Computed properties of Mn2FeGaN (P4/mmm)

The starting structure is a calculated one, made by putting other elements into a structure from the Materials Project or the Crystallography Open Database and relaxing it with the learned potential PET-OMat.

The geometry is from r2SCAN (VASP, 520 eV cutoff) under symmetry constraints. Single-point runs followed with the hybrid HSE06 (VASP). Values from PBEsol (VASP) follow a separate relaxation.

Computing times, on virtual CPUs of a shared Intel Xeon server
Method | k-points | One run
r2SCAN (VASP) | 11×11×11 | not given
PBEsol (VASP) | 11×11×11 | not given
rMS-RPBEl (VASP) | 11×11×11 | not given
TPSS (VASP) | 11×11×11 | not given
HSE06 (VASP) | 6×6×6 | not given
PBEsol+DMFT (w2dynamics) | 14×14×14 | 12 min on 8 CPUs
One run is the wall time to compute the 5-atom cell from scratch, at fixed geometry with those k-points, plus any analysis of its bands, orbitals and charges, which differs between methods. DMFT's k-points and times are for primitive cells, which can have fewer atoms, and one run covers its bands and all the iterations of its loop.

r2SCAN tends to overstate a metal's moments. The formation energy's elemental references include antiferromagnetic fcc Mn. Optical values are for the mean permittivity over polarisations, from direct transitions, broadened by 0.1 eV or more, and lack excitons, local fields and phonons. They have a k-mesh of their own (22×22×22), which can leave them a few per cent off. Free electrons have Gaussian fillings of 0.2 eV here, and an assumed damping of 0.1 eV. In tests on known metals, the reflectance of orange or red light was typically 5 points off, but up to 30 in coloured ones such as copper and gold. Where d or f shells are partly filled, semilocal DFT can put their empty levels several eV too low, or make an insulator a metal, and the spectrum is then far off. In tests on known crystals, the index and extinction at 193 nm were typically 0.1 off, and at times 0.6. Bulk Mn2FeGaN was computed with parallel spins. At its relaxed geometry under PBEsol, the lower of two antiparallel starts ends about 20 meV per magnetic atom higher, and no other order was tried. That test may not hold for r2SCAN, which finds much larger moments.

Property | r2SCAN | HSE06 | PBEsol
Formation energy (eV/atom) | −0.288 | n/a | −0.392
Spin moment per atom (μB) | 1.81 | 2.01 | 0.50
Volume per atom (Å³) | 12.13 | n/a | 10.27
Reflectance at 589 nm (%) | 43.4 | n/a | 57.9
Refractive index at 589 nm | 3.13 | n/a | 2.83
Extinction coefficient at 193 nm | 2.22 | n/a | 2.61

It has no band gap in r2SCAN, and the states at the Fermi level are mainly Mn d and Fe d. Dynamical mean-field theory (PBEsol+DMFT in w2dynamics; U = 7.2 eV and J = 0.82 eV on Fe d; U = 6.8 eV and J = 0.76 eV on Mn d; a static U of 6 eV on N p) describes the paramagnet at 600 K. Such results depend on U and J, and some true Mott insulators stay metals. The paramagnet is a bad metal, in which d electrons of Mn scatter too strongly to form quasiparticles, so it has no mass enhancement. It has unscreened d moments of up to 2.9 μB.

At 0 K, the machine-learned potential PET-OMat-S finds no imaginary vibration in a supercell of 40 atoms.

data_Mn2FeGaN
_symmetry_space_group_name_H-M 'P4/mmm'
_symmetry_Int_Tables_number 123
_cell_length_a 4.028
_cell_length_b 4.028
_cell_length_c 3.738
_cell_angle_alpha 90
_cell_angle_beta 90
_cell_angle_gamma 90
loop_
_atom_site_label
_atom_site_fract_x
_atom_site_fract_y
_atom_site_fract_z
N1 0 0 0.5
Mn1 0 0.5 0.5
Fe1 0 0 0
Ga1 0.5 0.5 0